Relaxed structures: ScGa3C3

One point defect at a time was put into ScGa3C3: Ga vacancy (4-fold site); Ga-on-Sc antisite; H interstitial. The perfect cell has 56 atoms. Its lattice was held, and the atoms relaxed.

A neutral Ga vacancy (4-fold site) in ScGa3C3 (P63/mmc), 56-atom cell, relaxed in PBE:
{"group": "P3m1", "cell": {"a": 6.783, "c": 17.327}, "sites": [["C", "1a", 0, 0, 0.2405], ["C", "1a", 0, 0, 0.578], ["C", "1a", 0, 0, 0.9171], ["C", "1c", "2/3", "1/3", 0.0827], ["C", "1c", "2/3", "1/3", 0.4174], ["C", "1c", "2/3", "1/3", 0.7484], ["C", "3d", 0.0006, 0.5003, 0.5799], ["C", "3d", 0.0036, 0.5018, 0.2507], ["C", "3d", 0.1667, 0.3334, 0.7483], ["C", "3d", 0.1677, 0.3355, 0.078], ["C", "3d", 0.1715, 0.343, 0.419], ["C", "3d", 0.5003, 0.0007, 0.9175], ["Ga", "1a", 0, 0, 0.126], ["Ga", "1a", 0, 0, 0.7519], ["Ga", "1c", "2/3", "1/3", 0.2524], ["Ga", "1c", "2/3", "1/3", 0.6192], ["Ga", "1c", "2/3", "1/3", 0.8754], ["Ga", "3d", 0.0019, 0.501, 0.3757], ["Ga", "3d", 0.0065, 0.5033, 0.1285], ["Ga", "3d", 0.1592, 0.3185, 0.2663], ["Ga", "3d", 0.1652, 0.3304, 0.6224], ["Ga", "3d", 0.167, 0.3339, 0.8759], ["Ga", "3d", 0.5003, 0.0006, 0.7478], ["Sc", "1b", "1/3", "2/3", 0.001], ["Sc", "1b", "1/3", "2/3", 0.5004], ["Sc", "3d", 0.3204, 0.1602, 0.4917], ["Sc", "3d", 0.3338, 0.1669, 0.003]]}

A neutral Ga-on-Sc antisite in ScGa3C3 (P63/mmc), 56-atom cell, relaxed in PBE:
{"group": "P-3m1", "cell": {"a": 6.783, "c": 17.327}, "sites": [["C", "2d", "1/3", "2/3", 0.0808], ["C", "2d", "1/3", "2/3", 0.4193], ["C", "2d", "1/3", "2/3", 0.7509], ["C", "6i", 0.1645, 0.329, 0.9178], ["C", "6i", 0.1667, 0.3334, 0.5814], ["C", "6i", 0.1669, 0.3337, 0.251], ["Ga", "1a", 0, 0, 0], ["Ga", "2d", "1/3", "2/3", 0.25], ["Ga", "2d", "1/3", "2/3", 0.6242], ["Ga", "2d", "1/3", "2/3", 0.8759], ["Ga", "6i", 0.1659, 0.3319, 0.125], ["Ga", "6i", 0.1664, 0.3328, 0.7496], ["Ga", "6i", 0.167, 0.334, 0.3757], ["Sc", "1b", 0, 0, 0.5], ["Sc", "3e", 0, 0.5, 0], ["Sc", "3f", 0, 0.5, 0.5]]}

A neutral H interstitial in ScGa3C3 (P63/mmc), 56-atom cell, relaxed in PBE:
{"group": "P3m1", "cell": {"a": 6.783, "c": 17.327}, "sites": [["C", "1a", 0, 0, 0.2497], ["C", "1a", 0, 0, 0.5816], ["C", "1a", 0, 0, 0.9177], ["C", "1c", "2/3", "1/3", 0.0889], ["C", "1c", "2/3", "1/3", 0.4156], ["C", "1c", "2/3", "1/3", 0.7489], ["C", "3d", 0.0001, 0.5, 0.5815], ["C", "3d", 0.166, 0.332, 0.0803], ["C", "3d", 0.1667, 0.3333, 0.7499], ["C", "3d", 0.1667, 0.3333, 0.417], ["C", "3d", 0.5002, 0.0004, 0.2483], ["C", "3d", 0.5007, 0.0014, 0.9183], ["Ga", "1a", 0, 0, 0.1257], ["Ga", "1a", 0, 0, 0.3758], ["Ga", "1a", 0, 0, 0.7473], ["Ga", "1c", "2/3", "1/3", 0.2566], ["Ga", "1c", "2/3", "1/3", 0.6234], ["Ga", "1c", "2/3", "1/3", 0.8746], ["Ga", "3d", 0.0016, 0.5008, 0.376], ["Ga", "3d", 0.0066, 0.5033, 0.125], ["Ga", "3d", 0.1666, 0.3332, 0.2526], ["Ga", "3d", 0.1667, 0.3334, 0.6233], ["Ga", "3d", 0.1685, 0.337, 0.8737], ["Ga", "3d", 0.5003, 0.0007, 0.7474], ["H", "1c", "2/3", "1/3", 0.024], ["Sc", "1b", "1/3", "2/3", 0.4999], ["Sc", "1b", "1/3", "2/3", 0.9987], ["Sc", "3d", 0.3162, 0.1581, 0.9975], ["Sc", "3d", 0.3331, 0.1665, 0.4997]]}
